Orthorhombic BaCaAg4Si4 from first principles

BaCaAg4Si4 was modelled from CaAu2Ge2 (I4/mmm) by replacing Ge by Si, then replacing 50% of the Ca by Ba in an ordered pattern, then replacing Au by Ag.

Method
r2SCAN: meta-GGA DFT (our DFT code), gave the structure
HSE06: hybrid DFT (our DFT code), relaxed for itself
PBEsol: plane-wave DFT (our DFT code), relaxed for itself
MACE-MPA-0: machine-learned potential, relaxed for itself

Computing times, on virtual CPUs of a shared AMD EPYC server
Method | k-points | One run
r2SCAN (our DFT code) | 6×6×5 | 66 s on 1 CPU
r2SCAN (VASP) | 6×6×5 | not given
PBEsol (our DFT code) | 6×6×5 | 43 s on 1 CPU
SCAN (VASP) | 6×6×5 | not given
rMS-RPBEl (VASP) | 6×6×5 | not given
HSE06 (our DFT code) | 6×6×5 | 54 s on 6 CPUs
MACE-MPA-0 | n/a | under 1 s on 1 CPU
One run is the wall time to compute the 10-atom cell from scratch, at fixed geometry with those k-points, plus any analysis of its bands, orbitals and charges, which differs between methods.

HSE06 tends to make a metal's bands too wide and its moments too large, so a GGA is often nearer to measurement. The density of states is a broadened average over interpolated bands, and can be 20% or more from the value at the Fermi level itself.

Properties
Property | r2SCAN | HSE06 | PBEsol | MACE-MPA-0
Formation energy (eV/atom) | −0.265 | −0.231 | −0.321 | −0.268
Volume per atom (Å³) | 20.47 | 20.59 | 19.75 | 21.07
Bulk modulus (GPa) | n/a | 72 | 83 | 69
Density of states at E_F (states/eV per atom) | 0.29 | 0.25 | 0.32 | n/a
Shear modulus (GPa) | n/a | 43 | 43 | 32
Debye temperature from elasticity (K) | n/a | 328 | 328 | 286
Highest phonon at Γ (cm⁻¹) | 411 | 420 | 407 | 398

It has no band gap in r2SCAN. It has none in HSE06 either.

Stability
At 0 K, r2SCAN finds no imaginary vibration at the zone centre.

Structure
The crystal is orthorhombic (Cmmm). Its primitive cell in extended XYZ format, in Å:
10
Lattice="-2.2134 -2.2134 -5.2426 2.2134 2.2134 -5.2426 4.4097 -4.4097 0" pbc="T T T"
Ba 0 0 0
Ca 2.205 -2.205 -5.243
Si 2.205 -2.205 -1.163
Si 0 0 -6.418
Si 0 0 -4.067
Si 2.205 -2.205 -9.322
Ag 2.168 -4.381 -2.621
Ag 2.242 -0.029 -2.621
Ag 4.381 -2.168 -2.621
Ag 0.029 -2.242 -2.621